Relaxed structures: MnFe3Ni2

The amount of Pt in MnFe3Ni2 was varied, by putting it in place of one Ni atom (next to 6 Fe, 4 Mn and 4 Ni) in cells of 24 and 12 atoms. In each cell the atoms and the lattice relaxed.

MnFe3Ni2 (P4mm), spin-polarized, relaxed in r2SCAN (doubtful: it relaxed to a cell whose proportions differ from the given one's by over 8%):
{"group": "P4mm", "cell": {"a": 2.756, "c": 9.478}, "sites": [["Fe", "1a", 0, 0, 0.6701], ["Fe", "1b", 0.5, 0.5, 0.1562], ["Fe", "1b", 0.5, 0.5, 0.8308], ["Mn", "1a", 0, 0, 0.3405], ["Ni", "1a", 0, 0, 0.9902], ["Ni", "1b", 0.5, 0.5, 0.5121]]}

Pt substituting for Ni (next to 6 Fe, 4 Mn and 4 Ni) in MnFe3Ni2 (P4mm), 12.5% Pt, spin-polarized, relaxed in PBEsol:
{"group": "I4mm", "cell": {"a": 5.66, "c": 17.301}, "sites": [["Fe", "2a", 0, 0, 0.1658], ["Fe", "2a", 0, 0, 0.3316], ["Fe", "2a", 0, 0, 0.667], ["Fe", "2a", 0, 0, 0.8244], ["Fe", "4b", 0, 0.5, 0.1665], ["Fe", "4b", 0, 0.5, 0.328], ["Fe", "8c", 0.245, 0.245, 0.0892], ["Mn", "8c", 0.2429, 0.2429, 0.9152], ["Ni", "2a", 0, 0, 0.0038], ["Ni", "4b", 0, 0.5, 0.0026], ["Ni", "8c", 0.2443, 0.2443, 0.2486], ["Pt", "2a", 0, 0, 0.5014]]}

Pt substituting for Ni (next to 6 Fe, 4 Mn and 4 Ni) in MnFe3Ni2 (P4mm), 12.5% Pt, spin-polarized, relaxed in r2SCAN (doubtful: it relaxed to a cell whose proportions differ from the given one's by over 8%):
{"group": "I4mm", "cell": {"a": 5.528, "c": 19.267}, "sites": [["Fe", "2a", 0, 0, 0.1686], ["Fe", "2a", 0, 0, 0.3274], ["Fe", "2a", 0, 0, 0.6658], ["Fe", "2a", 0, 0, 0.8261], ["Fe", "4b", 0, 0.5, 0.1666], ["Fe", "4b", 0, 0.5, 0.3266], ["Fe", "8c", 0.2421, 0.2421, 0.0875], ["Mn", "8c", 0.2464, 0.2464, 0.9178], ["Ni", "2a", 0, 0, 0.0049], ["Ni", "4b", 0, 0.5, 0.0063], ["Ni", "8c", 0.2498, 0.2498, 0.7452], ["Pt", "2a", 0, 0, 0.5061]]}

Pt substituting for Ni (next to 6 Fe, 4 Mn and 4 Ni) in MnFe3Ni2 (P4mm), 25% Pt, spin-polarized, relaxed in PBEsol:
12
Lattice="-2.8374 2.8374 0 -2.8374 -2.8374 0 2.8374 0 8.7837" pbc="T T T"
Fe -1.419 -1.419 1.347
Fe -1.419 1.419 1.336
Mn -2.837 0 2.852
Mn 0 0 2.852
Pt -1.419 -1.419 4.434
Ni -1.419 1.419 4.444
Fe -2.837 0 6.014
Fe 0 0 6.014
Fe -1.419 -1.419 7.338
Fe -1.419 1.419 7.341
Ni -2.837 0 8.757
Ni 0 0 8.757

Pt substituting for Ni (next to 6 Fe, 4 Mn and 4 Ni) in MnFe3Ni2 (P4mm), 25% Pt, spin-polarized, relaxed in r2SCAN (doubtful: it relaxed to a cell whose proportions differ from the given one's by over 8%):
12
Lattice="-2.7698 2.7698 0 -2.7698 -2.7698 0 2.7698 0 9.7476" pbc="T T T"
Fe -1.385 -1.385 1.461
Fe -1.385 1.385 1.468
Mn -2.77 0 3.221
Mn 0 0 3.221
Pt -1.385 -1.385 4.978
Ni -1.385 1.385 5.006
Fe -2.77 0 6.635
Fe 0 0 6.635
Fe -1.385 1.385 8.145
Fe -1.385 -1.385 8.157
Ni -2.77 0 9.654
Ni 0 0 9.654
